Relaxed structures: YSc4Al2N7

One point defect at a time was put into YSc4Al2N7: Sc-on-Al antisite; Y-on-Sc antisite (site 1 of 2). The perfect cell has 42 atoms. Its lattice was held, and the atoms relaxed.

YSc4Al2N7 (C2/m), relaxed in r2SCAN (VASP):
{"group": "C2/m", "cell": {"a": 10.429, "b": 3.138, "c": 9.572, "beta": 96.33}, "sites": [["Al", "4i", 0.071, 0.5, 0.2935], ["N", "2d", 0, 0.5, 0.5], ["N", "4i", 0.0611, 0, 0.7709], ["N", "4i", 0.1517, 0.5, 0.0818], ["N", "4i", 0.2049, 0, 0.3558], ["Sc", "4i", 0.1419, 0, 0.5686], ["Sc", "4i", 0.2145, 0.5, 0.8481], ["Y", "2a", 0, 0, 0]]}

YSc4Al2N7 (C2/m), relaxed in PBEsol (VASP):
{"group": "C2/m", "cell": {"a": 10.371, "b": 3.124, "c": 9.508, "beta": 96.4}, "sites": [["Al", "4i", 0.0714, 0.5, 0.2932], ["N", "2d", 0, 0.5, 0.5], ["N", "4i", 0.062, 0, 0.7716], ["N", "4i", 0.152, 0.5, 0.081], ["N", "4i", 0.2061, 0, 0.356], ["Sc", "4i", 0.1423, 0, 0.5687], ["Sc", "4i", 0.2135, 0.5, 0.8489], ["Y", "2a", 0, 0, 0]]}

A neutral Sc-on-Al antisite in YSc4Al2N7 (C2/m), 42-atom cell, relaxed in r2SCAN (VASP):
42
Lattice="5.2142 -4.7072 -0.0296 5.2142 4.7072 -0.0296 -1.0012 0 9.5197" pbc="T T T"
Y 5.226 -1.575 0.004
Y 0.011 0 0.019
Y 5.226 1.575 0.004
N 6.755 -3.137 0.689
N 6.772 0 0.658
N 6.755 3.137 0.689
Sc 8.038 -1.565 1.407
Sc 2.826 0 1.43
Sc 8.038 1.565 1.407
N 9.557 0 2.118
N 4.345 -1.574 2.153
N 4.345 1.574 2.153
Al 5.631 -3.143 2.813
Al 5.626 0 2.834
Al 5.631 3.143 2.813
N 6.986 -1.564 3.329
N 6.986 1.564 3.329
N 1.766 0 3.363
Sc 3.277 -1.585 4.078
Sc 8.503 0 4.069
Sc 3.277 1.585 4.078
N 4.716 -3.14 4.688
N 4.725 0 4.667
N 4.716 3.14 4.688
Sc 6.125 -1.578 5.387
Sc 0.878 0 5.41
Sc 6.125 1.578 5.387
N 2.371 -1.62 6.076
N 7.649 0 6.079
N 2.371 1.62 6.076
Sc 3.752 0 6.723
Al 3.74 -3.169 6.762
Al 3.74 3.169 6.762
N 5.136 -1.627 7.331
N -0.142 0 7.331
N 5.136 1.627 7.331
Sc 1.379 -1.574 8.082
Sc 6.618 0 8.055
Sc 1.379 1.574 8.082
N 2.765 -3.138 8.664
N 2.736 0 8.736
N 2.765 3.138 8.664

A neutral Sc-on-Al antisite in YSc4Al2N7 (C2/m), 42-atom cell, relaxed in PBEsol (VASP):
42
Lattice="5.1855 -4.6863 -0.0324 5.1855 4.6863 -0.0324 -1.0012 0 9.4548" pbc="T T T"
Y 5.197 -1.568 -0.001
Y 0.009 0 0.013
Y 5.197 1.568 -0.001
N 6.714 -3.125 0.684
N 6.724 0 0.666
N 6.714 3.125 0.684
Sc 8.006 -1.559 1.386
Sc 2.819 0 1.417
Sc 8.006 1.559 1.386
N 4.312 -1.567 2.129
N 9.496 0 2.094
N 4.312 1.567 2.129
Al 5.611 -3.129 2.773
Al 5.608 0 2.787
Al 5.611 3.129 2.773
N 6.957 -1.56 3.305
N 1.765 0 3.342
N 6.957 1.56 3.305
Sc 3.254 -1.576 4.049
Sc 8.451 0 4.034
Sc 3.254 1.576 4.049
N 4.692 0 4.64
N 4.679 -3.126 4.669
N 4.679 3.126 4.669
Sc 6.087 -1.567 5.345
Sc 6.087 1.567 5.345
Sc 0.876 0 5.374
N 2.347 -1.607 6.033
N 7.591 0 6.03
N 2.347 1.607 6.033
Al 3.721 -3.148 6.695
Sc 3.725 0 6.675
Al 3.721 3.148 6.695
N 5.109 -1.611 7.283
N -0.135 0 7.288
N 5.109 1.611 7.283
Sc 1.361 -1.566 8.03
Sc 6.567 0 7.999
Sc 1.361 1.566 8.03
N 2.733 -3.124 8.623
N 2.733 3.124 8.623
N 2.717 0 8.675

A neutral Y-on-Sc antisite (site 1 of 2) in YSc4Al2N7 (C2/m), 42-atom cell, relaxed in r2SCAN (VASP):
42
Lattice="5.2142 -4.7072 -0.0296 5.2142 4.7072 -0.0296 -1.0012 0 9.5197" pbc="T T T"
Y 5.206 -1.577 -0.025
Y 5.206 1.577 -0.025
N 6.661 -3.149 0.823
N 6.661 3.149 0.823
N 6.645 0 0.868
Sc 8.047 -1.581 1.398
Sc 2.825 0 1.421
Sc 8.047 1.581 1.398
N 9.568 0 2.131
N 4.346 -1.562 2.169
N 4.346 1.562 2.169
Al 5.682 -3.146 2.706
Al 5.692 0 2.681
Al 5.682 3.146 2.706
N 7.007 -1.577 3.366
N 1.799 0 3.388
N 7.007 1.577 3.366
Sc 8.525 0 4.013
Sc 3.31 -1.563 4.056
Sc 3.31 1.563 4.056
N 4.72 -3.138 4.735
N 4.72 3.138 4.735
N 4.699 0 4.789
Sc 6.141 -1.581 5.325
Sc 6.141 1.581 5.325
Sc 0.93 0 5.373
N 7.706 0 6.043
N 2.435 -1.566 6.118
N 2.435 1.566 6.118
Al 3.85 -3.135 6.577
Al 3.756 0 6.612
Al 3.85 3.135 6.577
N 5.039 -1.641 7.288
N -0.13 0 7.329
N 5.039 1.641 7.288
Y 6.567 0 8.016
Sc 1.403 -1.55 8.052
Sc 1.403 1.55 8.052
N 2.674 0 8.788
N 2.654 -3.09 8.898
N 2.654 3.09 8.898
Y 9.426 0 9.454

A neutral Y-on-Sc antisite (site 1 of 2) in YSc4Al2N7 (C2/m), 42-atom cell, relaxed in PBEsol (VASP):
42
Lattice="5.1855 -4.6863 -0.0324 5.1855 4.6863 -0.0324 -1.0012 0 9.4548" pbc="T T T"
Y 5.184 -1.569 -0.025
Y 5.184 1.569 -0.025
N 6.636 -3.135 0.795
N 6.636 3.135 0.795
N 6.616 0 0.85
Sc 8.014 -1.574 1.378
Sc 2.82 0 1.404
Sc 8.014 1.574 1.378
N 4.311 -1.557 2.144
N 9.507 0 2.103
N 4.311 1.557 2.144
Al 5.647 -3.132 2.694
Al 5.655 0 2.675
Al 5.647 3.132 2.694
N 6.976 -1.571 3.34
N 6.976 1.571 3.34
N 1.796 0 3.365
Sc 3.284 -1.556 4.029
Sc 8.47 0 3.98
Sc 3.284 1.556 4.029
N 4.693 -3.125 4.693
N 4.675 0 4.739
N 4.693 3.125 4.693
Sc 6.102 -1.575 5.286
Sc 0.919 0 5.339
Sc 6.102 1.575 5.286
N 7.648 0 5.994
N 2.404 -1.561 6.073
N 2.404 1.561 6.073
Al 3.807 -3.121 6.549
Al 3.807 3.121 6.549
Al 3.721 0 6.59
N 5.012 -1.632 7.24
N 5.012 1.632 7.24
N -0.126 0 7.286
Sc 1.38 -1.543 8.002
Y 6.52 0 7.959
Sc 1.38 1.543 8.002
N 2.664 0 8.715
N 2.643 -3.077 8.826
N 2.643 3.077 8.826
Y -0.997 0 9.448
